Relaxed structures: MoP2

In MoP2, a fraction x of the P atoms was replaced by As. Every composition used one cell of 6 atoms with 4 of these sites, and the atoms and the lattice relaxed.

Mo2AsP3 (Cm), relaxed in PBEsol (VASP):
{"group": "Cm", "cell": {"a": 8.592, "b": 3.164, "c": 7.505, "beta": 118.66}, "sites": [["As", "2a", 0.135, 0, 0.0281], ["Mo", "2a", 0.1583, 0, 0.7013], ["Mo", "2a", 0.3513, 0.5, 0.3017], ["P", "2a", 0.106, 0.5, 0.4022], ["P", "2a", 0.3477, 0.5, 0.9693], ["P", "2a", 0.4017, 0, 0.5974]]}
